Relaxed structures: Pt4Cu

In Pt4Cu, every Cu atom was replaced by Zn, Ag or Au. Each began in the structure of Pt4Cu, and the atoms and the lattice relaxed within its symmetry.

Pt4Cu (I4/m), relaxed in r2SCAN+D3(BJ) (our DFT code):
{"group": "I4/m", "cell": {"a": 6.103, "c": 3.867}, "sites": [["Cu", "2a", 0, 0, 0], ["Pt", "8h", 0.1055, 0.701, 0.5]]}

Pt4Cu (I4/m), relaxed in MS-PBEl (VASP):
{"group": "I4/m", "cell": {"a": 6.088, "c": 3.853}, "sites": [["Cu", "2a", 0, 0, 0], ["Pt", "8h", 0.1047, 0.7008, 0.5]]}

Pt4Cu (I4/m), relaxed in HISS (our DFT code):
{"group": "I4/m", "cell": {"a": 6.223, "c": 3.742}, "sites": [["Cu", "2a", 0, 0, 0], ["Pt", "8h", 0.1089, 0.6987, 0.5]]}

Pt4Zn (I4/m), relaxed in PBEsol (our DFT code):
{"group": "I4/m", "cell": {"a": 6.122, "c": 3.926}, "sites": [["Pt", "8h", 0.1052, 0.6997, 0.5], ["Zn", "2a", 0, 0, 0]]}

Pt4Zn (I4/m), relaxed in optB86b-vdW (VASP):
{"group": "I4/m", "cell": {"a": 6.173, "c": 3.958}, "sites": [["Pt", "8h", 0.1057, 0.6997, 0.5], ["Zn", "2a", 0, 0, 0]]}

Pt4Zn (I4/m), relaxed in r2SCAN+D3(BJ) (our DFT code):
{"group": "I4/m", "cell": {"a": 6.13, "c": 3.921}, "sites": [["Pt", "8h", 0.1064, 0.6996, 0.5], ["Zn", "2a", 0, 0, 0]]}

Pt4Zn (I4/m), relaxed in MS-PBEl (VASP):
{"group": "I4/m", "cell": {"a": 6.114, "c": 3.918}, "sites": [["Pt", "8h", 0.1052, 0.6994, 0.5], ["Zn", "2a", 0, 0, 0]]}

Pt4Zn (I4/m), relaxed in HISS (our DFT code):
{"group": "I4/m", "cell": {"a": 6.156, "c": 3.906}, "sites": [["Pt", "8h", 0.1105, 0.6969, 0.5], ["Zn", "2a", 0, 0, 0]]}

Pt4Zn (I4/m), relaxed in HSE06 (our DFT code):
{"group": "I4/m", "cell": {"a": 6.167, "c": 3.925}, "sites": [["Pt", "8h", 0.1092, 0.6977, 0.5], ["Zn", "2a", 0, 0, 0]]}

Pt4Ag (I4/m), relaxed in r2SCAN+D3(BJ) (our DFT code):
{"group": "I4/m", "cell": {"a": 6.33, "c": 3.832}, "sites": [["Ag", "2a", 0, 0, 0], ["Pt", "8h", 0.106, 0.6951, 0.5]]}

Pt4Au (I4/m), relaxed in r2SCAN+D3(BJ) (our DFT code):
{"group": "I4/m", "cell": {"a": 6.308, "c": 3.888}, "sites": [["Au", "2a", 0, 0, 0], ["Pt", "8h", 0.1034, 0.6961, 0.5]]}

Pt4Au (I4/m), relaxed in HSE06 (our DFT code) (doubtful: it relaxed to a cell whose proportions differ from the given one's by over 8%):
{"group": "I4/m", "cell": {"a": 6.516, "c": 3.684}, "sites": [["Au", "2a", 0, 0, 0], ["Pt", "8h", 0.1091, 0.6927, 0.5]]}

Pt4Ag (I4/m), held on the lattice of Pt4Cu, relaxed in r2SCAN (our DFT code):
{"group": "I4/m", "cell": {"a": 6.133, "c": 3.889}, "sites": [["Ag", "2a", 0, 0, 0], ["Pt", "8h", 0.1028, 0.6976, 0.5]]}

Pt4Ag (I4/m), held on the lattice of Pt4Cu, relaxed in PBEsol (our DFT code):
{"group": "I4/m", "cell": {"a": 6.093, "c": 3.874}, "sites": [["Ag", "2a", 0, 0, 0], ["Pt", "8h", 0.1021, 0.698, 0.5]]}

Pt4Ag (I4/m), held on the lattice of Pt4Cu, relaxed in r2SCAN+D3(BJ) (our DFT code):
{"group": "I4/m", "cell": {"a": 6.103, "c": 3.867}, "sites": [["Ag", "2a", 0, 0, 0], ["Pt", "8h", 0.1028, 0.6978, 0.5]]}

Pt4Ag (I4/m), held on the lattice of Pt4Cu, relaxed in HSE06 (our DFT code):
{"group": "I4/m", "cell": {"a": 6.204, "c": 3.789}, "sites": [["Ag", "2a", 0, 0, 0], ["Pt", "8h", 0.1066, 0.6958, 0.5]]}
